Relaxed structures: Nb2MnSi2

Films of Nb2MnSi2 with (100) faces were cut to different thicknesses. Each has the bulk's composition, and bare surfaces. Indices refer to the conventional cell of the ordered crystal (P4/mbm). The in-plane lattice was held at the bulk's, and all atoms relaxed.

The (100) surface of Nb2MnSi2 (P4/mbm), 6.3 Å film, spin-polarized, not the ground state, relaxed in r2SCAN:
10
Lattice="6.4964 0 0 0 3.5594 0 0 0 18.3341" pbc="T T F"
Nb 4.399 0 6.557
Si 2.409 1.78 6.587
Mn 0.003 1.78 7.599
Si 4.063 1.78 8.34
Nb 2.119 0 8.649
Nb 5.367 0 9.685
Si 0.815 1.78 9.994
Mn 3.251 1.78 10.735
Si 5.657 1.78 11.747
Nb 1.151 0 11.777

The (100) surface of Nb2MnSi2 (P4/mbm), 6.3 Å film, spin-polarized, not the ground state, relaxed in PBEsol:
10
Lattice="6.3243 0 0 0 3.6072 0 0 0 18.3341" pbc="T T F"
Si 2.334 1.804 6.564
Nb 4.498 0 6.731
Mn 6.271 1.804 7.69
Si 3.908 1.804 8.406
Nb 1.962 0 8.572
Nb 5.124 0 9.762
Si 0.746 1.804 9.928
Mn 3.109 1.804 10.645
Nb 1.335 0 11.603
Si 5.497 1.804 11.77

The (100) surface of Nb2MnSi2 (P4/mbm), 9.5 Å film, spin-polarized, not the ground state, relaxed in PBEsol:
15
Lattice="6.3243 0 0 0 3.6072 0 0 0 21.4961" pbc="T T F"
Si 2.381 1.804 6.593
Nb 4.499 0 6.723
Mn 0.011 1.804 7.649
Si 3.947 1.804 8.427
Nb 2.05 0 8.613
Nb 5.213 0 9.671
Si 0.85 1.804 9.923
Mn 3.162 1.804 10.748
Si 5.475 1.804 11.573
Nb 1.111 0 11.825
Nb 4.275 0 12.883
Si 2.377 1.804 13.07
Mn 6.314 1.804 13.847
Nb 1.825 0 14.773
Si 3.943 1.804 14.904

The (100) surface of Nb2MnSi2 (P4/mbm), 12.6 Å film, spin-polarized, not the ground state, relaxed in r2SCAN:
20
Lattice="6.4964 0 0 0 3.5594 0 0 0 24.6582" pbc="T T F"
Nb 4.381 0 6.505
Si 2.423 1.78 6.515
Mn 0.02 1.78 7.453
Si 4.075 1.78 8.266
Nb 2.154 0 8.612
Nb 5.35 0 9.602
Si 0.826 1.78 9.867
Mn 3.24 1.78 10.691
Si 5.652 1.78 11.545
Nb 1.112 0 11.833
Nb 4.36 0 12.825
Si 2.404 1.78 13.113
Mn 6.488 1.78 13.967
Si 4.074 1.78 14.791
Nb 2.102 0 15.056
Nb 5.403 0 16.046
Si 0.827 1.78 16.393
Mn 3.268 1.78 17.205
Si 5.671 1.78 18.143
Nb 1.133 0 18.153

The (100) surface of Nb2MnSi2 (P4/mbm), 12.6 Å film, spin-polarized, not the ground state, relaxed in PBEsol:
20
Lattice="6.3243 0 0 0 3.6072 0 0 0 24.6582" pbc="T T F"
Si 2.353 1.804 6.595
Nb 4.464 0 6.716
Mn 6.311 1.804 7.647
Si 3.931 1.804 8.418
Nb 2.035 0 8.624
Nb 5.185 0 9.677
Si 0.822 1.804 9.921
Mn 3.14 1.804 10.726
Si 5.471 1.804 11.596
Nb 1.071 0 11.824
Nb 4.233 0 12.834
Si 2.308 1.804 13.062
Mn 6.303 1.804 13.932
Si 3.984 1.804 14.737
Nb 2.023 0 14.981
Nb 5.197 0 16.034
Si 0.769 1.804 16.24
Mn 3.149 1.804 17.011
Nb 1.302 0 17.942
Si 5.515 1.804 18.063
